Computed properties of Li2PbSn (F-43m)

Li2PbSn was derived from Li2MgSi (F-43m) by replacing Si by Sn, then replacing Mg by Pb.

PBEsol: plane-wave DFT (GPAW), gave the structure
HSE06: hybrid DFT (VASP), relaxed for itself
SevenNet-0: machine-learned potential, relaxed for itself
r2SCAN: meta-GGA DFT (GPAW), relaxed for itself

Computing times, on virtual CPUs of a shared AMD EPYC server
Method | k-points | One run
PBEsol (GPAW) | 9×9×9 | 52 s on 2 CPUs
r2SCAN (GPAW) | 9×9×9 | 2.5 min on 2 CPUs
MS0 (VASP) | 9×9×9 | not given
HSE06 (VASP) | 8×8×8 | not given
sX-LDA (VASP) | 8×8×8 | not given
SevenNet-0 | n/a | under 1 s on 1 CPU
One run is the wall time to compute the 4-atom cell from scratch, at fixed geometry with those k-points, plus any analysis of its bands, orbitals and charges, which differs between methods. HSE06 (VASP) takes its exact exchange from every second k-point along each axis. sX-LDA (VASP) takes its exact exchange from every second k-point along each axis.

A machine-learned potential finds that this structure, once disturbed, distorts and gains at least 46 meV per atom. The Fermi velocity is from interpolated bands, which at times puts it 10 to 20% too low. HSE06 tends to make a metal's bands too wide and its moments too large, so a GGA is often nearer to measurement. The density of states is a broadened average over interpolated bands, and can be 20% or more from the value at the Fermi level itself.

Formation energy (eV/atom): PBEsol gives −0.197, HSE06 gives −0.164, SevenNet-0 gives −0.232, r2SCAN gives −0.174
Volume per atom (Å³): PBEsol gives 23.56, HSE06 gives 24.17, SevenNet-0 gives 24.09, r2SCAN gives 24.27
Density of states at E_F (states/eV per atom): PBEsol gives 0.37, HSE06 gives 0.30, r2SCAN gives 0.33
Highest phonon at Γ (cm⁻¹): PBEsol gives 227, SevenNet-0 gives 176, r2SCAN gives 214
Mean Fermi velocity (10⁵ m/s): PBEsol gives 6.2, HSE06 gives 6.9, r2SCAN gives 6.3

It has no band gap in PBEsol. It has none in HSE06 or sX-LDA either.

At 0 K, PBEsol finds it unstable against strain, though LDA in the program VASP finds no imaginary vibration at the zone centre.

data_Li2PbSn
_symmetry_space_group_name_H-M 'F-43m'
_symmetry_Int_Tables_number 216
_cell_length_a 7.224
_cell_length_b 7.224
_cell_length_c 7.224
_cell_angle_alpha 90
_cell_angle_beta 90
_cell_angle_gamma 90
loop_
_atom_site_label
_atom_site_fract_x
_atom_site_fract_y
_atom_site_fract_z
Li1 0 0 0
Li2 0.25 0.25 0.25
Pb1 0 0 0.5
Sn1 0.25 0.25 0.75